Relaxed structures: PbZnSbF

Superlattices of PbZnSbF and BaZnSbF were built with (100) interfaces. Each has n planes of Pb and then n of Ba, and n was varied. Each stands free: its atoms and lattice relaxed, so the two kinds of layer share one in-plane lattice. The two pure crystals are given unstrained, in the same structure.

PbZnSbF (P4/nmm), relaxed in r2SCAN (VASP):
{"group": "P4/nmm", "origin": 2, "cell": {"a": 4.235, "c": 9.718}, "sites": [["F", "2b", 0.25, 0.75, 0.5], ["Pb", "2c", 0.25, 0.25, 0.6485], ["Sb", "2c", 0.25, 0.25, 0.1787], ["Zn", "2a", 0.25, 0.75, 0]]}

PbZnSbF (P4/nmm), relaxed in vdW-DF-C09 (SIESTA):
{"group": "P4/nmm", "origin": 2, "cell": {"a": 4.194, "c": 9.615}, "sites": [["F", "2b", 0.25, 0.75, 0.5], ["Pb", "2c", 0.25, 0.25, 0.6496], ["Sb", "2c", 0.25, 0.25, 0.183], ["Zn", "2a", 0.25, 0.75, 0]]}

BaPbZn2Sb2F2 (P4mm), 1 + 1 superlattice, unstable to distortion according to a learned potential, relaxed in PBEsol (GPAW):
{"group": "P4mm", "cell": {"a": 4.305, "c": 9.666}, "sites": [["Ba", "1a", 0, 0, 0.3637], ["F", "2c", 0, 0.5, 0.5071], ["Pb", "1b", 0.5, 0.5, 0.6676], ["Sb", "1a", 0, 0, 0.8118], ["Sb", "1b", 0.5, 0.5, 0.1591], ["Zn", "2c", 0, 0.5, 0.9917]]}

BaPbZn2Sb2F2 (P4mm), 1 + 1 superlattice, unstable to distortion according to a learned potential, relaxed in vdW-DF-C09 (SIESTA):
{"group": "P4mm", "cell": {"a": 4.318, "c": 9.495}, "sites": [["Ba", "1a", 0, 0, 0.36], ["F", "2c", 0, 0.5, 0.5048], ["Pb", "1b", 0.5, 0.5, 0.6613], ["Sb", "1a", 0, 0, 0.8118], ["Sb", "1b", 0.5, 0.5, 0.1675], ["Zn", "2c", 0, 0.5, 0.9949]]}

BaPbZn2Sb2F2 (P21/m), 2 + 2 superlattice, relaxed in PBEsol (GPAW):
{"group": "P2_1/m", "cell": {"a": 8.611, "b": 4.326, "c": 9.639, "beta": 92.22}, "sites": [["Ba", "2e", 0.3802, 0.25, 0.6479], ["F", "2e", 0.1166, 0.25, 0.5051], ["F", "2e", 0.3756, 0.75, 0.503], ["Pb", "2e", 0.1037, 0.75, 0.3437], ["Sb", "2e", 0.1211, 0.75, 0.821], ["Sb", "2e", 0.3529, 0.25, 0.1643], ["Zn", "2e", 0.1065, 0.25, 0.9923], ["Zn", "2e", 0.3858, 0.75, 0.9937]]}

BaPbZn2Sb2F2 (P21/m), 2 + 2 superlattice, relaxed in vdW-DF-C09 (SIESTA):
{"group": "P2_1/m", "cell": {"a": 8.623, "b": 4.338, "c": 9.474, "beta": 92.28}, "sites": [["Ba", "2e", 0.3817, 0.25, 0.6503], ["F", "2e", 0.1223, 0.25, 0.5027], ["F", "2e", 0.3755, 0.75, 0.5032], ["Pb", "2e", 0.1108, 0.75, 0.348], ["Sb", "2e", 0.1264, 0.75, 0.8175], ["Sb", "2e", 0.3486, 0.25, 0.1686], ["Zn", "2e", 0.0999, 0.25, 0.9902], ["Zn", "2e", 0.3924, 0.75, 0.9935]]}

BaZnSbF (P4/nmm), relaxed in r2SCAN (VASP):
{"group": "P4/nmm", "origin": 2, "cell": {"a": 4.447, "c": 9.78}, "sites": [["Ba", "2c", 0.25, 0.25, 0.649], ["F", "2b", 0.25, 0.75, 0.5], ["Sb", "2c", 0.25, 0.25, 0.1655], ["Zn", "2a", 0.25, 0.75, 0]]}

BaZnSbF (P4/nmm), relaxed in PBEsol (GPAW):
{"group": "P4/nmm", "origin": 2, "cell": {"a": 4.406, "c": 9.653}, "sites": [["Ba", "2c", 0.25, 0.25, 0.6514], ["F", "2b", 0.25, 0.75, 0.5], ["Sb", "2c", 0.25, 0.25, 0.1667], ["Zn", "2a", 0.25, 0.75, 0]]}

BaZnSbF (P4/nmm), relaxed in vdW-DF-C09 (SIESTA):
{"group": "P4/nmm", "origin": 2, "cell": {"a": 4.415, "c": 9.4}, "sites": [["Ba", "2c", 0.25, 0.25, 0.6515], ["F", "2b", 0.25, 0.75, 0.5], ["Sb", "2c", 0.25, 0.25, 0.1726], ["Zn", "2a", 0.25, 0.75, 0]]}
